Relaxed structures: Ga4Al3As6Sb

In Ga4Al3As6Sb, one Ga atom in 12 (site 1 of 4) was replaced by Si, Zn or Ge. All runs used one cell of 42 atoms, in which the atoms and the lattice relaxed.

Ga4Al3As6Sb (R3m), relaxed in r2SCAN:
{"group": "R3m", "cell": {"a": 4.059, "c": 69.653}, "sites": [["Al", "3a", 0, 0, 0.1444], ["Al", "3a", 0, 0, 0.2847], ["Al", "3a", 0, 0, 0.7117], ["As", "3a", 0, 0, 0.0337], ["As", "3a", 0, 0, 0.1798], ["As", "3a", 0, 0, 0.3201], ["As", "3a", 0, 0, 0.4665], ["As", "3a", 0, 0, 0.6068], ["As", "3a", 0, 0, 0.8933], ["Ga", "3a", 0, 0, 0.4314], ["Ga", "3a", 0, 0, 0.5714], ["Ga", "3a", 0, 0, 0.858], ["Ga", "3a", 0, 0, 0.9983], ["Sb", "3a", 0, 0, 0.7499]]}

Ga4Al3As6Sb (started in R3m), relaxed in PBEsol (doubtful: it relaxed to a cell whose proportions differ from the given one's by over 8%):
{"group": "Cm", "cell": {"a": 7.02, "b": 4.053, "c": 23.312, "beta": 95.77}, "sites": [["Al", "2a", 0.1446, 0, 0.4337], ["Al", "2a", 0.2116, 0.5, 0.1348], ["Al", "2a", 0.2847, 0, 0.8542], ["As", "2a", 0.0335, 0, 0.1008], ["As", "2a", 0.1067, 0.5, 0.8202], ["As", "2a", 0.1799, 0, 0.5397], ["As", "2a", 0.3201, 0, 0.9603], ["As", "2a", 0.3933, 0.5, 0.6798], ["As", "2a", 0.4666, 0, 0.3997], ["Ga", "2a", 0.0714, 0.5, 0.7141], ["Ga", "2a", 0.3581, 0.5, 0.5742], ["Ga", "2a", 0.4315, 0, 0.2944], ["Ga", "2a", 0.4982, 0.5, 0.9946], ["Sb", "2a", 0.2498, 0.5, 0.2495]]}

Ga4Al3As6Sb (R3m), relaxed in HSE06:
{"group": "R3m", "cell": {"a": 4.065, "c": 69.753}, "sites": [["Al", "3a", 0, 0, 0.2883], ["Al", "3a", 0, 0, 0.7152], ["Al", "3a", 0, 0, 0.8556], ["As", "3a", 0, 0, 0.1068], ["As", "3a", 0, 0, 0.3932], ["As", "3a", 0, 0, 0.5335], ["As", "3a", 0, 0, 0.6799], ["As", "3a", 0, 0, 0.8203], ["As", "3a", 0, 0, 0.9663], ["Ga", "3a", 0, 0, 0.0017], ["Ga", "3a", 0, 0, 0.142], ["Ga", "3a", 0, 0, 0.4286], ["Ga", "3a", 0, 0, 0.5687], ["Sb", "3a", 0, 0, 0.2501]]}

Ga4Al3As6Sb (R3m), relaxed in LC-ωPBE:
{"group": "R3m", "cell": {"a": 4.0, "c": 68.645}, "sites": [["Al", "3a", 0, 0, 0.2882], ["Al", "3a", 0, 0, 0.7153], ["Al", "3a", 0, 0, 0.8555], ["As", "3a", 0, 0, 0.1067], ["As", "3a", 0, 0, 0.3934], ["As", "3a", 0, 0, 0.5336], ["As", "3a", 0, 0, 0.6798], ["As", "3a", 0, 0, 0.82], ["As", "3a", 0, 0, 0.9664], ["Ga", "3a", 0, 0, 0.0017], ["Ga", "3a", 0, 0, 0.1419], ["Ga", "3a", 0, 0, 0.4287], ["Ga", "3a", 0, 0, 0.5687], ["Sb", "3a", 0, 0, 0.2499]]}

Si substituting for Ga (site 1 of 4) in Ga4Al3As6Sb (R3m), 1 in 12, relaxed in r2SCAN:
42
Lattice="0.0043 7.0421 -0.0001 6.1008 -3.5174 -0.0001 -2.0346 -1.1747 -23.136" pbc="T T T"
Ga 2.031 -1.175 -23.046
Ga -0.002 2.346 -23.046
Si 4.067 2.348 -23.009
As -0.058 -0.034 -22.239
As 4.065 0.064 -22.238
As 2.088 3.489 -22.238
Al -0.018 -0.011 -19.75
Al 4.071 0.027 -19.75
Al 2.059 3.512 -19.75
As 4.068 -2.329 -18.993
As 2.023 1.168 -18.994
As 0.017 4.687 -18.993
Ga 4.065 -2.34 -16.507
Ga 2.028 1.171 -16.508
Ga 0.006 4.691 -16.507
As 4.067 2.348 -15.75
As 2.031 -1.174 -15.735
As -0.001 2.345 -15.735
Ga 2.035 -1.171 -13.274
Ga 0.003 2.348 -13.274
Ga 4.072 2.351 -13.284
As 0 0 -12.486
As 4.069 0.004 -12.49
As 2.038 3.522 -12.49
Al 0.002 0.001 -10.028
Al 4.071 0.005 -10.034
Al 2.039 3.523 -10.034
As 4.066 -2.342 -9.244
As 2.038 1.176 -9.243
As 0.005 4.693 -9.244
Ga 4.059 -2.343 -6.798
Ga 2.038 1.176 -6.796
Ga 0.001 4.687 -6.798
Sb 2.022 -1.17 -5.764
Sb -0.003 2.336 -5.764
Sb 4.076 2.353 -5.765
Al 2.047 -1.172 -3.114
Al 4.069 2.349 -3.114
Al 0.008 2.359 -3.114
As 4.074 0.005 -2.351
As 2.041 3.525 -2.351
As 0.005 0.003 -2.269

Si substituting for Ga (site 1 of 4) in Ga4Al3As6Sb (R3m), 1 in 12, relaxed in PBEsol (doubtful: it relaxed to a cell whose proportions differ from the given one's by over 8%):
42
Lattice="0.0053 7.0313 0.0007 6.092 -3.5111 0.0007 -2.0361 -1.1756 -23.0988" pbc="T T T"
Ga 2.025 -1.174 -23.01
Ga -0.004 2.341 -23.01
Si 4.059 2.344 -22.97
As -0.059 -0.034 -22.204
As 4.056 0.059 -22.203
As 2.079 3.483 -22.203
Al -0.022 -0.013 -19.718
Al 4.063 0.028 -19.717
Al 2.055 3.505 -19.717
As 4.059 -2.325 -18.96
As 2.016 1.164 -18.96
As 0.016 4.678 -18.96
Ga 4.056 -2.337 -16.48
Ga 2.022 1.168 -16.48
Ga 0.004 4.682 -16.48
As 2.024 -1.174 -15.71
As -0.004 2.34 -15.71
As 4.059 2.343 -15.726
Ga 2.029 -1.17 -13.253
Ga 0.001 2.343 -13.253
Ga 4.065 2.347 -13.264
As -0.004 -0.002 -12.468
As 4.061 0.004 -12.473
As 2.033 3.515 -12.473
Al -0.001 -0.001 -10.011
Al 4.063 0.004 -10.017
Al 2.035 3.516 -10.017
As 4.058 -2.339 -9.227
As 2.033 1.174 -9.226
As 0.003 4.683 -9.227
Ga 4.05 -2.339 -6.785
Ga 2.034 1.174 -6.783
Ga -0.001 4.677 -6.785
Sb 2.015 -1.169 -5.752
Sb -0.005 2.329 -5.752
Sb 4.069 2.349 -5.752
Al 2.043 -1.169 -3.107
Al 4.066 2.348 -3.108
Al 0.009 2.354 -3.107
As 0.005 0.003 -2.265
As 4.069 0.006 -2.348
As 2.04 3.521 -2.348

Zn substituting for Ga (site 1 of 4) in Ga4Al3As6Sb (R3m), 1 in 12, relaxed in r2SCAN:
42
Lattice="-0.0011 7.0124 -0.0013 6.0724 -3.5071 -0.0013 -2.0164 -1.1642 -23.2826" pbc="T T T"
Ga 2.031 -1.165 -23.094
Ga 0.006 2.342 -23.094
Zn 4.054 2.341 -23.143
As 0 0 -22.354
As 4.056 0.013 -22.354
As 2.039 3.506 -22.354
Al 0.013 0.007 -19.909
Al 4.052 -0.008 -19.91
Al 2.019 3.514 -19.91
As 4.053 -2.342 -19.098
As 2.034 1.174 -19.098
As -0.001 4.681 -19.098
Ga 4.052 -2.338 -16.651
Ga 2.03 1.172 -16.651
Ga 0.001 4.679 -16.651
As 2.029 -1.166 -15.84
As 0.004 2.34 -15.84
As 4.052 2.339 -15.836
Ga 2.029 -1.167 -13.397
Ga 0.004 2.34 -13.397
Ga 4.051 2.339 -13.394
As 0.005 0.003 -12.579
As 4.053 0.001 -12.577
As 2.028 3.509 -12.577
Al 0.005 0.003 -10.128
Al 4.053 0.002 -10.125
Al 2.028 3.509 -10.125
As 4.056 -2.336 -9.325
As 2.029 1.171 -9.325
As 0.005 4.68 -9.325
Ga 4.051 -2.341 -6.889
Ga 2.018 1.165 -6.889
Ga -0.002 4.679 -6.889
Sb 2.033 -1.171 -5.785
Sb 0.003 2.346 -5.785
Sb 4.045 2.335 -5.785
Al 2.013 -1.162 -3.077
Al 0.001 2.324 -3.077
Al 4.061 2.344 -3.077
As 0.002 0.001 -2.332
As 4.05 0 -2.314
As 2.025 3.507 -2.314

Zn substituting for Ga (site 1 of 4) in Ga4Al3As6Sb (R3m), 1 in 12, relaxed in PBEsol (doubtful: it relaxed to a cell whose proportions differ from the given one's by over 8%):
42
Lattice="-0.0003 7.0005 -0.0011 6.0624 -3.5005 -0.0011 -2.0144 -1.163 -23.243" pbc="T T T"
Ga 2.027 -1.163 -23.052
Ga 0.006 2.337 -23.052
Zn 4.047 2.337 -23.104
As -0.008 -0.005 -22.324
As 4.048 0.022 -22.325
As 2.043 3.495 -22.325
Al 0.013 0.008 -19.88
Al 4.046 -0.009 -19.881
Al 2.015 3.508 -19.881
As 4.046 -2.338 -19.067
As 2.031 1.172 -19.067
As -0.002 4.673 -19.067
Ga 4.045 -2.334 -16.623
Ga 2.026 1.17 -16.623
Ga 0.002 4.67 -16.623
As 2.025 -1.165 -15.816
As 0.004 2.336 -15.816
As 4.045 2.335 -15.811
Ga 2.025 -1.165 -13.374
Ga 0.003 2.336 -13.374
Ga 4.044 2.335 -13.371
As 0.004 0.002 -12.562
As 4.045 0.001 -12.559
As 2.024 3.503 -12.559
Al 0.004 0.003 -10.111
Al 4.045 0.002 -10.107
Al 2.024 3.503 -10.107
As 4.048 -2.332 -9.307
As 2.024 1.169 -9.306
As 0.004 4.672 -9.307
Ga 4.046 -2.337 -6.873
Ga 2.016 1.164 -6.873
Ga -0.001 4.672 -6.873
Sb 2.029 -1.169 -5.769
Sb 0.002 2.342 -5.769
Sb 4.037 2.331 -5.769
Al 2.01 -1.159 -3.072
Al 0.001 2.32 -3.072
Al 4.054 2.341 -3.073
As 0.002 0.001 -2.314
As 4.043 0 -2.305
As 2.022 3.501 -2.305

Zn substituting for Ga (site 1 of 4) in Ga4Al3As6Sb (R3m), 1 in 12, relaxed in HSE06:
42
Lattice="-0.0031 7.0238 0.0012 6.0813 -3.5146 0.0012 -2.0332 -1.1738 -23.35" pbc="T T T"
Zn 4.051 2.339 -23.2
Ga 2.025 -1.172 -23.149
Ga -0.003 2.34 -23.149
As -0.01 -0.006 -22.413
As 4.046 -0.004 -22.411
As 2.019 3.506 -22.411
Al 0.006 0.003 -19.968
Al 4.048 -0.016 -19.965
Al 2.01 3.514 -19.965
As 4.05 -2.353 -19.151
As 2.028 1.171 -19.151
As -0.013 4.684 -19.151
Ga 4.05 -2.348 -16.699
Ga 2.023 1.168 -16.699
Ga -0.009 4.681 -16.699
As 2.023 -1.174 -15.884
As -0.006 2.339 -15.884
As 4.047 2.337 -15.877
Ga 2.023 -1.174 -13.435
Ga -0.006 2.339 -13.435
Ga 4.047 2.337 -13.429
As -0.004 -0.002 -12.614
As 4.049 -0.005 -12.61
As 2.02 3.509 -12.61
Al -0.004 -0.002 -10.163
Al 4.049 -0.004 -10.157
Al 2.021 3.509 -10.157
As 4.053 -2.346 -9.354
As 2.022 1.167 -9.354
As -0.005 4.683 -9.354
Ga 4.046 -2.353 -6.914
Ga 2.009 1.16 -6.914
Ga -0.014 4.681 -6.914
Sb 2.034 -1.175 -5.792
Sb -0.001 2.349 -5.792
Sb 4.045 2.335 -5.79
Al 2.017 -1.165 -3.08
Al 0 2.33 -3.08
Al 4.063 2.346 -3.079
As 0 0 -2.349
As 4.054 -0.002 -2.317
As 2.025 3.511 -2.317

Ge substituting for Ga (site 1 of 4) in Ga4Al3As6Sb (R3m), 1 in 12, spin-polarized, relaxed in r2SCAN:
42
Lattice="-0.0007 7.0466 0.0005 6.1022 -3.5239 0.0005 -2.0368 -1.1759 -23.2529" pbc="T T T"
Ga 2.03 -1.176 -23.16
Ga -0.004 2.346 -23.16
Ge 4.062 2.345 -23.106
As 4.067 -0.079 -22.31
As 0.058 0.034 -22.313
As 1.965 3.561 -22.31
Al 0.004 0.002 -19.848
Al 4.066 -0.011 -19.846
Al 2.024 3.526 -19.846
As 4.065 -2.356 -19.065
As 2.036 1.175 -19.066
As -0.008 4.699 -19.065
Ga 4.065 -2.355 -16.593
Ga 2.034 1.174 -16.594
Ga -0.006 4.698 -16.593
As 2.031 -1.176 -15.8
As -0.003 2.347 -15.8
As 4.064 2.346 -15.791
Ga 2.034 -1.175 -13.343
Ga -0.001 2.349 -13.343
Ga 4.067 2.348 -13.336
As 0.001 0.001 -12.54
As 4.067 -0.002 -12.538
As 2.032 3.524 -12.538
Al -0.001 -0.001 -10.078
Al 4.066 -0.002 -10.076
Al 2.031 3.522 -10.076
As 4.067 -2.351 -9.295
As 2.032 1.173 -9.294
As -0.003 4.697 -9.295
Ga 4.067 -2.35 -6.846
Ga 2.033 1.174 -6.845
Ga -0.001 4.697 -6.846
Sb 2.034 -1.176 -5.819
Sb -0.001 2.349 -5.819
Sb 4.067 2.348 -5.819
Al 2.042 -1.177 -3.159
Al 4.063 2.346 -3.159
Al 0.001 2.357 -3.159
As 0.002 0.001 -2.385
As 4.069 0 -2.366
As 2.035 3.524 -2.366

Ge substituting for Ga (site 1 of 4) in Ga4Al3As6Sb (R3m), 1 in 12, spin-polarized, relaxed in PBEsol (doubtful: it relaxed to a cell whose proportions differ from the given one's by over 8%):
42
Lattice="-0.001 7.0418 0.0009 6.0979 -3.5218 0.0009 -2.0375 -1.1764 -23.1857" pbc="T T T"
Ga 2.025 -1.177 -23.094
Ga -0.007 2.342 -23.094
Ge 4.056 2.341 -23.038
As 4.061 -0.062 -22.247
As 0.04 0.023 -22.249
As 1.977 3.548 -22.247
Al -0.003 -0.002 -19.778
Al 4.061 -0.006 -19.776
Al 2.025 3.52 -19.776
As 4.061 -2.352 -19.003
As 2.03 1.172 -19.005
As -0.007 4.693 -19.003
Ga 4.061 -2.353 -16.529
Ga 2.029 1.172 -16.53
Ga -0.007 4.693 -16.529
As 2.028 -1.177 -15.759
As -0.005 2.344 -15.759
As 4.059 2.344 -15.753
Ga 2.031 -1.175 -13.305
Ga -0.002 2.346 -13.305
Ga 4.062 2.345 -13.3
As -0.001 0 -12.513
As 4.063 -0.003 -12.512
As 2.029 3.52 -12.512
Al -0.002 -0.001 -10.056
Al 4.062 -0.002 -10.054
Al 2.029 3.519 -10.054
As 4.062 -2.349 -9.271
As 2.03 1.172 -9.27
As -0.004 4.693 -9.271
Ga 4.062 -2.349 -6.829
Ga 2.03 1.172 -6.828
Ga -0.003 4.692 -6.829
Sb 2.029 -1.175 -5.802
Sb -0.003 2.344 -5.802
Sb 4.064 2.346 -5.802
Al 2.043 -1.176 -3.152
Al 4.06 2.344 -3.152
Al 0.003 2.357 -3.152
As 0.003 0.002 -2.366
As 4.068 0.001 -2.36
As 2.035 3.522 -2.36

Ge substituting for Ga (site 1 of 4) in Ga4Al3As6Sb (R3m), 1 in 12, spin-polarized, relaxed in HSE06:
42
Lattice="0.0006 7.0566 0 6.1115 -3.5278 0 -2.0372 -1.1762 -23.2793" pbc="T T T"
Ga 2.039 -1.176 -23.187
Ga 0.001 2.354 -23.187
Ge 4.076 2.353 -23.132
As 4.074 -0.068 -22.344
As 0.063 0.036 -22.344
As 1.978 3.562 -22.344
Al 0.008 0.005 -19.877
Al 4.075 -0.007 -19.877
Al 2.031 3.533 -19.877
As 4.075 -2.357 -19.093
As 2.043 1.179 -19.092
As -0.004 4.708 -19.093
Ga 4.075 -2.355 -16.616
Ga 2.041 1.179 -16.616
Ga -0.002 4.707 -16.616
As 2.038 -1.176 -15.82
As 0.001 2.353 -15.82
As 4.076 2.353 -15.811
Ga 2.037 -1.176 -13.356
Ga 0 2.352 -13.356
Ga 4.075 2.353 -13.35
As 0.001 0.001 -12.55
As 4.075 -0.001 -12.549
As 2.036 3.529 -12.549
Al 0 0 -10.087
Al 4.074 0 -10.085
Al 2.037 3.529 -10.085
As 4.074 -2.353 -9.302
As 2.037 1.176 -9.303
As 0 4.705 -9.302
Ga 4.075 -2.352 -6.847
Ga 2.037 1.176 -6.848
Ga 0 4.705 -6.847
Sb 2.037 -1.176 -5.821
Sb 0 2.352 -5.821
Sb 4.074 2.352 -5.821
Al 2.041 -1.18 -3.163
Al 4.068 2.349 -3.163
Al -0.001 2.357 -3.163
As -0.002 -0.001 -2.383
As 4.073 -0.001 -2.373
As 2.036 3.528 -2.373
